Relaxed structures: NiAgAl2

Films of NiAgAl2 with (010) faces were cut to different thicknesses. Each has the bulk's composition, and bare surfaces. Indices refer to the conventional cell of the ordered crystal (C2/m). The in-plane lattice was held at the bulk's, and all atoms relaxed.

The (010) surface of NiAgAl2 (C2/m), 4.3 Å film, relaxed in PBE (VASP):
12
Lattice="4.9562 0.0025 0 -1.7394 8.3138 0 0 0 15.8476" pbc="T T F"
Ag -0.87 4.157 6.443
Al 1.021 2.127 6.506
Al 2.196 6.189 6.506
Ni 2.478 0.001 6.72
Ag 0 0 7.924
Al 3.305 2.044 7.924
Ni 1.608 4.158 7.924
Al -0.088 6.272 7.924
Ni 2.478 0.001 9.128
Al 1.021 2.127 9.342
Al 2.196 6.189 9.342
Ag -0.87 4.157 9.405

The (010) surface of NiAgAl2 (C2/m), 5.7 Å film, relaxed in PBE (VASP):
16
Lattice="4.9562 0.0025 0 -1.7394 8.3138 0 0 0 17.2714" pbc="T T F"
Al 0.982 2.138 6.538
Ag -0.87 4.157 6.484
Al 2.234 6.179 6.538
Ni 2.478 0.001 6.841
Ag 0 0 7.78
Al 3.233 2.04 7.885
Ni 1.608 4.158 7.856
Al -0.016 6.276 7.885
Ni 2.478 0.001 9.415
Al 0.853 2.119 9.387
Al 2.363 6.197 9.387
Ag -0.87 4.157 9.491
Ni 1.608 4.158 10.43
Al 3.104 2.022 10.734
Al 0.113 6.294 10.734
Ag 0 0 10.788

The (010) surface of NiAgAl2 (C2/m), 7.1 Å film, relaxed in PBE (VASP):
20
Lattice="4.9562 0.0025 0 -1.7394 8.3138 0 0 0 18.6953" pbc="T T F"
Ag -0.87 4.157 6.437
Al 0.993 2.124 6.478
Al 2.224 6.192 6.478
Ni 2.478 0.001 6.794
Ag 0 0 7.817
Ni 1.608 4.158 7.848
Al 3.259 2.027 7.855
Al -0.042 6.289 7.855
Ni 2.478 0.001 9.348
Al 0.975 2.182 9.348
Ag -0.87 4.157 9.348
Al 2.241 6.134 9.348
Al 3.259 2.027 10.84
Ni 1.608 4.158 10.847
Al -0.042 6.289 10.84
Ag 0 0 10.878
Ni 2.478 0.001 11.901
Al 0.993 2.124 12.217
Al 2.224 6.192 12.217
Ag -0.87 4.157 12.258

The (010) surface of NiAgAl2 (C2/m), 8.5 Å film, relaxed in PBE (VASP):
24
Lattice="4.9562 0.0025 0 -1.7394 8.3138 0 0 0 20.1191" pbc="T T F"
Al 0.986 2.144 6.506
Ag -0.87 4.157 6.459
Al 2.23 6.173 6.506
Ni 2.478 0.001 6.823
Ag 0 0 7.79
Al 3.247 2.024 7.901
Ni 1.608 4.158 7.91
Al -0.03 6.292 7.901
Al 0.924 2.162 9.337
Al 2.293 6.155 9.337
Ni 2.478 0.001 9.401
Ag -0.87 4.157 9.37
Ag 0 0 10.749
Ni 1.608 4.158 10.718
Al 3.163 1.998 10.782
Al 0.054 6.318 10.782
Ni 2.478 0.001 12.209
Al 0.839 2.136 12.219
Al 2.378 6.181 12.219
Ag -0.87 4.157 12.329
Ni 1.608 4.158 13.296
Al 3.1 2.016 13.613
Al 0.117 6.301 13.613
Ag 0 0 13.66
